Relaxed structures: Ti2InC

A uniaxial stress strained Ti2InC along [11-20]. Positive strain is tensile. Indices refer to the conventional cell of the ordered crystal (P63/mmc). The atoms and the rest of the lattice relaxed, so that the only stress is the imposed one.

Ti2InC (P63/mmc), +0.75% uniaxial strain along [11-20], relaxed in PBEsol (VASP):
{"group": "Cmcm", "cell": {"a": 3.132, "b": 5.376, "c": 14.011}, "sites": [["C", "4a", 0, 0, 0], ["In", "4c", 0, 0.332, 0.25], ["Ti", "8f", 0, 0.3335, 0.5787]]}

Ti2InC (P63/mmc), +1.5% uniaxial strain along [11-20], relaxed in PBEsol (VASP):
{"group": "Cmcm", "cell": {"a": 3.155, "b": 5.368, "c": 13.992}, "sites": [["C", "4a", 0, 0, 0], ["In", "4c", 0, 0.3307, 0.25], ["Ti", "8f", 0, 0.3337, 0.5786]]}

Ti2InC (P63/mmc), +2.25% uniaxial strain along [11-20], relaxed in PBEsol (VASP):
{"group": "Cmcm", "cell": {"a": 3.178, "b": 5.36, "c": 13.974}, "sites": [["C", "4a", 0, 0, 0], ["In", "4c", 0, 0.3294, 0.25], ["Ti", "8f", 0, 0.3339, 0.5786]]}

Ti2InC (P63/mmc), +2.25% uniaxial strain along [11-20], other dimensions held, relaxed in PBEsol (VASP):
{"group": "Cmcm", "cell": {"a": 3.178, "b": 5.384, "c": 14.03}, "sites": [["C", "4a", 0, 0, 0], ["In", "4c", 0, 0.3302, 0.25], ["Ti", "8f", 0, 0.3338, 0.5783]]}
